Relaxed structures: YNiIn

Films of YNiIn with (10-10) faces were cut to different thicknesses. Each has the bulk's composition, and bare surfaces. The in-plane lattice was held at the bulk's, and all atoms relaxed.

YNiIn (P-62m), relaxed in r2SCAN:
{"group": "P-62m", "cell": {"a": 7.393, "c": 3.806}, "sites": [["In", "3g", 0, 0.2522, 0.5], ["Ni", "1a", 0, 0, 0], ["Ni", "2d", "1/3", "2/3", 0.5], ["Y", "3f", 0, 0.5884, 0]]}

YNiIn (P-62m), relaxed in PBEsol:
{"group": "P-62m", "cell": {"a": 7.32, "c": 3.771}, "sites": [["In", "3f", 0, 0.2535, 0], ["Ni", "1b", 0, 0, 0.5], ["Ni", "2c", "1/3", "2/3", 0], ["Y", "3g", 0, 0.5889, 0.5]]}

YNiIn (P-62m), relaxed in r2SCAN+rVV10:
{"group": "P-62m", "cell": {"a": 7.362, "c": 3.789}, "sites": [["In", "3g", 0, 0.2523, 0.5], ["Ni", "1a", 0, 0, 0], ["Ni", "2d", "1/3", "2/3", 0.5], ["Y", "3f", 0, 0.5884, 0]]}

The (10-10) surface of YNiIn (P-62m), 6.4 Å film, relaxed in r2SCAN:
9
Lattice="7.392 0 0 0 3.8077 0 0 0 18.223" pbc="T T F"
Y 5.296 0 6.68
Ni 7.365 1.904 7.224
In 2.676 1.904 7.363
Y 0.692 0 9.111
Ni 3.756 0 9.111
In 5.535 1.904 9.111
In 2.676 1.904 10.86
Ni 7.365 1.904 10.999
Y 5.296 0 11.543

The (10-10) surface of YNiIn (P-62m), 6.4 Å film, relaxed in PBEsol:
9
Lattice="7.3203 0 0 0 3.7714 0 0 0 18.223" pbc="T T F"
Y 5.273 0 6.691
Ni 7.293 1.886 7.232
In 2.65 1.886 7.374
Y 0.662 0 9.111
Ni 3.698 0 9.111
In 5.469 1.886 9.111
In 2.65 1.886 10.849
Ni 7.293 1.886 10.991
Y 5.273 0 11.532

The (10-10) surface of YNiIn (P-62m), 6.4 Å film, relaxed in r2SCAN+rVV10:
9
Lattice="7.3622 0 0 0 3.7897 0 0 0 18.223" pbc="T T F"
Y 5.279 0 6.675
Ni 7.337 1.895 7.226
In 2.667 1.895 7.37
Y 0.685 0 9.111
Ni 3.732 0 9.111
In 5.509 1.895 9.111
In 2.667 1.895 10.853
Ni 7.337 1.895 10.997
Y 5.279 0 11.548

The (10-10) surface of YNiIn (P-62m), 12.7 Å film, relaxed in r2SCAN:
18
Lattice="7.392 0 0 0 3.8077 0 0 0 24.5798" pbc="T T F"
Y 5.254 0 6.69
Ni 7.33 1.904 7.215
In 2.648 1.904 7.262
Ni 3.725 0 9.016
Y 0.679 0 9.103
In 5.552 1.904 9.2
In 2.798 1.904 10.668
Ni 0.039 1.904 11.219
Y 5.238 0 11.756
Y 1.542 0 12.824
Ni 3.735 1.904 13.361
In 6.494 1.904 13.912
In 1.856 1.904 15.38
Y 4.375 0 15.477
Ni 0.029 0 15.563
In 6.344 1.904 17.317
Ni 3.634 1.904 17.365
Y 1.558 0 17.889

The (10-10) surface of YNiIn (P-62m), 12.7 Å film, relaxed in PBEsol:
18
Lattice="7.3203 0 0 0 3.7714 0 0 0 24.5798" pbc="T T F"
Y 5.238 0 6.741
In 2.62 1.886 7.294
Ni 7.259 1.886 7.259
Ni 3.678 0 9.026
Y 0.665 0 9.135
In 5.499 1.886 9.236
In 2.765 1.886 10.686
Ni 0.037 1.886 11.235
Y 5.18 0 11.762
Y 1.52 0 12.818
Ni 3.698 1.886 13.345
In 6.425 1.886 13.894
In 1.839 1.886 15.344
Y 4.325 0 15.445
Ni 0.018 0 15.554
Ni 3.599 1.886 17.321
In 6.28 1.886 17.286
Y 1.578 0 17.839

The (10-10) surface of YNiIn (P-62m), 12.7 Å film, relaxed in r2SCAN+rVV10:
18
Lattice="7.3622 0 0 0 3.7897 0 0 0 24.5798" pbc="T T F"
Y 5.24 0 6.695
Ni 7.304 1.895 7.227
In 2.639 1.895 7.281
Ni 3.706 0 9.026
Y 0.674 0 9.117
In 5.528 1.895 9.208
In 2.786 1.895 10.675
Ni 0.037 1.895 11.224
Y 5.215 0 11.758
Y 1.534 0 12.822
Ni 3.718 1.895 13.356
In 6.467 1.895 13.905
In 1.847 1.895 15.372
Y 4.355 0 15.463
Ni 0.025 0 15.554
In 6.32 1.895 17.299
Ni 3.623 1.895 17.353
Y 1.559 0 17.884

The (10-10) surface of YNiIn (P-62m), 19.1 Å film, relaxed in r2SCAN:
27
Lattice="7.392 0 0 0 3.8077 0 0 0 30.9367" pbc="T T F"
Y 5.224 0 6.674
In 2.629 1.904 7.239
Ni 7.309 1.904 7.193
Ni 3.706 0 9.005
Y 0.66 0 9.083
In 5.537 1.904 9.182
In 2.773 1.904 10.653
Ni 0.022 1.904 11.202
Y 5.23 0 11.739
Y 1.55 0 12.833
Ni 3.736 1.904 13.348
In 6.506 1.904 13.855
Ni 0.043 0 15.468
Y 4.392 0 15.468
In 1.895 1.904 15.468
In 6.506 1.904 17.082
Ni 3.736 1.904 17.588
Y 1.55 0 18.104
Y 5.23 0 19.198
Ni 0.022 1.904 19.735
In 2.773 1.904 20.283
In 5.537 1.904 21.754
Y 0.66 0 21.854
Ni 3.706 0 21.932
In 2.629 1.904 23.698
Ni 7.309 1.904 23.743
Y 5.224 0 24.262

The (10-10) surface of YNiIn (P-62m), 19.1 Å film, relaxed in PBEsol:
27
Lattice="7.3203 0 0 0 3.7714 0 0 0 30.9367" pbc="T T F"
Y 5.216 0 6.754
In 2.608 1.886 7.303
Ni 7.243 1.886 7.268
Ni 3.663 0 9.044
Y 0.65 0 9.144
In 5.485 1.886 9.249
In 2.742 1.886 10.703
Ni 0.023 1.886 11.248
Y 5.172 0 11.773
Y 1.529 0 12.861
Ni 3.691 1.886 13.366
In 6.431 1.886 13.864
Ni 0.034 0 15.468
Y 4.343 0 15.468
In 1.88 1.886 15.468
In 6.431 1.886 17.072
Ni 3.691 1.886 17.571
Y 1.529 0 18.076
Y 5.172 0 19.164
Ni 0.023 1.886 19.689
In 2.742 1.886 20.234
In 5.485 1.886 21.688
Y 0.65 0 21.792
Ni 3.663 0 21.893
In 2.608 1.886 23.634
Ni 7.243 1.886 23.668
Y 5.216 0 24.183

The (10-10) surface of YNiIn (P-62m), 19.1 Å film, relaxed in r2SCAN+rVV10:
27
Lattice="7.3622 0 0 0 3.7897 0 0 0 30.9367" pbc="T T F"
Y 5.212 0 6.692
Ni 7.285 1.895 7.218
In 2.622 1.895 7.272
Ni 3.689 0 9.027
Y 0.657 0 9.109
In 5.513 1.895 9.203
In 2.762 1.895 10.673
Ni 0.021 1.895 11.219
Y 5.208 0 11.752
Y 1.542 0 12.843
Ni 3.719 1.895 13.356
In 6.477 1.895 13.861
Ni 0.04 0 15.468
Y 4.372 0 15.468
In 1.886 1.895 15.468
In 6.477 1.895 17.075
Ni 3.719 1.895 17.58
Y 1.542 0 18.093
Y 5.208 0 19.185
Ni 0.021 1.895 19.718
In 2.762 1.895 20.264
In 5.513 1.895 21.734
Y 0.657 0 21.828
Ni 3.689 0 21.909
In 2.622 1.895 23.665
Ni 7.285 1.895 23.719
Y 5.212 0 24.245
